Crystal record: Co2NiPd (P4/nmm)

Co2NiPd was modelled from Co2PtPd (P4/nmm) by replacing Pt by Ni.

How was it computed?
PBEsol: plane-wave DFT (VASP), gave the structure
HSE06: hybrid DFT (our DFT code), at the PBEsol geometry

Computing times, on virtual CPUs of a shared AMD EPYC server
Method | k-points | One run
PBEsol (VASP) | 13×13×3 | not given
MS1 (VASP) | 13×13×3 | not given
r2SCAN (our DFT code) | 13×13×3 | 67 s on 1 CPU
HSE06 (our DFT code) | 11×11×3 | 53 s on 12 CPUs
HISS (our DFT code) | 11×11×3 | 96 s on 12 CPUs
PBEsol+DMFT (w2dynamics) | 16×16×4 | not given
One run is the wall time to compute the 8-atom cell from scratch, at fixed geometry with those k-points, plus any analysis of its bands, orbitals and charges, which differs between methods. DMFT's k-points and times are for primitive cells, which can have fewer atoms, and one run covers its bands and all the iterations of its loop.

The anisotropy is the energy with the spins across an axis, as a mean over such directions, less that with them along it. Here that axis is the crystal's main axis of symmetry. It is the spin-orbit part alone, with no dipolar or shape energy, for a perfectly ordered crystal at 0 K, from the magnetic force theorem on a finer k-mesh than the one listed (in the first method, 25×25×5). In tests on 17 metals, PBEsol gave the measured sign for 16, but came within a factor of two for only 10. HSE06 tends to make a metal's bands too wide and its moments too large, so a GGA is often nearer to measurement. Bulk Co2NiPd was computed with parallel spins. At its relaxed geometry under PBEsol, the lower of two antiparallel starts ends within 15 meV per magnetic atom, so the true order is left open.

Where are the atoms?
The crystal is tetragonal (P4/nmm). Its primitive cell in fractional coordinates:
a, b, c = 2.56, 2.56, 14.066 Å; α, β, γ = 90°, 90°, 90°
Co 0.5 0 0.0557
Co 0 0.5 0.9443
Co 0.5 0 0.2922
Co 0 0.5 0.7078
Pd 0.5 0 0.5763
Pd 0 0.5 0.4237
Ni 0.5 0 0.8246
Ni 0 0.5 0.1754

What does the calculation predict?
Property | PBEsol | HSE06
Formation energy (eV/atom) | 0.052 | n/a
Spin moment per atom (μB) | 1.09 | 1.21
Volume per atom (Å³) | 11.53 | n/a
Magnetocrystalline anisotropy (positive for an easy axis), in meV/atom | −0.023 | n/a

It has no band gap in PBEsol, and the states at the Fermi level are mainly Co d and Ni d. It has none in HSE06 or HISS either. With levels on about a quarter more k-points along each axis than its usual fine mesh, PBEsol gives a magnetocrystalline anisotropy (positive for an easy axis) of −0.039 meV/atom. r2SCAN in our DFT code disagrees on the magnetocrystalline anisotropy (positive for an easy axis), giving 0.062 meV/atom. Dynamical mean-field theory (PBEsol+DMFT in w2dynamics; U = 7.3 eV and J = 0.88 eV on Co d; U = 8.5 eV and J = 0.93 eV on Ni d; U = 5.1 eV and J = 0.7 eV on Pd d) describes the paramagnet at 600 K. Such results depend on U and J. The paramagnet is a metal whose quasiparticles are damped, so its mass enhancement is rough. It has a mass enhancement of 3.6 and unscreened d moments of up to 1.5 μB.

What is known of its stability?
At 0 K, PBEsol in our DFT code finds no imaginary vibration at the zone centre. In PBEsol it is unstable against its elements.